Relaxed structures: Sc2InGaN4

In Sc2InGaN4, every Ga atom was replaced by B or Al. Each began in the structure of Sc2InGaN4, and the atoms and the lattice relaxed within its symmetry.

Sc2InGaN4 (P2/m), relaxed in PBEsol (VASP):
{"group": "P2/m", "cell": {"a": 5.379, "b": 3.19, "c": 5.518, "beta": 109.79}, "sites": [["Ga", "1f", 0, 0.5, 0.5], ["In", "1a", 0, 0, 0], ["N", "2m", 0.2496, 0, 0.7417], ["N", "2n", 0.2544, 0.5, 0.2616], ["Sc", "1e", 0.5, 0.5, 0], ["Sc", "1g", 0.5, 0, 0.5]]}

Sc2InGaN4 (P2/m), relaxed in LDA (CP2K):
{"group": "P2/m", "cell": {"a": 5.331, "b": 3.169, "c": 5.482, "beta": 109.84}, "sites": [["Ga", "1f", 0, 0.5, 0.5], ["In", "1a", 0, 0, 0], ["N", "2m", 0.2507, 0, 0.7419], ["N", "2n", 0.2558, 0.5, 0.2622], ["Sc", "1e", 0.5, 0.5, 0], ["Sc", "1g", 0.5, 0, 0.5]]}

Sc2InAlN4 (P2/m), relaxed in PBEsol (VASP):
{"group": "P2/m", "cell": {"a": 5.351, "b": 3.158, "c": 5.469, "beta": 109.62}, "sites": [["Al", "1f", 0, 0.5, 0.5], ["In", "1a", 0, 0, 0], ["N", "2m", 0.244, 0, 0.7352], ["N", "2n", 0.2489, 0.5, 0.2671], ["Sc", "1e", 0.5, 0.5, 0], ["Sc", "1g", 0.5, 0, 0.5]]}
